Computed properties of VWO5 (Amm2)

VWO5 was built from TiWO5 (Pm; itself made from Ta2O5 by substitution) by replacing Ti by V.

Structure relaxed by PBE in a DFT program. Relaxed separately: the machine-learned potential SevenNet-0 and r2SCAN.

Computing times, on virtual CPUs of a shared Intel Xeon (Granite Rapids) server
Method | k-points | One run
PBE | 9×9×9 | 4.1 min on 2 CPUs
r2SCAN | 9×9×9 | 1.9 min on 4 CPUs
SevenNet-0 | n/a | under 1 s on 1 CPU
One run is the wall time to compute the 7-atom cell from scratch, at fixed geometry with those k-points, plus any analysis of its bands, orbitals and charges, which differs between methods.

A machine-learned potential finds that this structure, once disturbed, distorts and gains at least 27 meV per atom. The density of states is a broadened average over interpolated bands, and can be 20% or more from the value at the Fermi level itself. PBE often misses the gap of magnetic compounds like this one. Bulk VWO5 was computed with parallel spins. At its relaxed geometry under PBE, the lower of two antiparallel starts ends within 15 meV per magnetic atom, so the true order is left open.

The crystal is orthorhombic (Amm2). Its primitive cell in fractional coordinates:
a, b, c = 3.777, 3.744, 6.589 Å; α, β, γ = 90°, 106.66°, 90°
O 0.6462 0.5 0.7925
O 0.3495 0.5 0.199
O 0.189 0 0.878
O 0.8206 0 0.1413
O 0.4967 0 0.4934
V 0.6453 0 0.7905
W 0.3527 0 0.2053

Formation energy (eV/atom): PBE gives −2.152, r2SCAN gives −2.339
Spin moment per atom (μB): PBE gives 0.12, r2SCAN gives 0.13
Volume per atom (Å³): PBE gives 12.75, SevenNet-0 gives 13.27, r2SCAN gives 12.49
Density of states at E_F (states/eV per atom): PBE gives 0.32, r2SCAN gives 0.19

It has no band gap in PBE, and the states at the Fermi level are mainly V d and W d.

At 0 K, SevenNet-0 finds it unstable, with imaginary vibration at the zone centre (down to 407i cm⁻¹).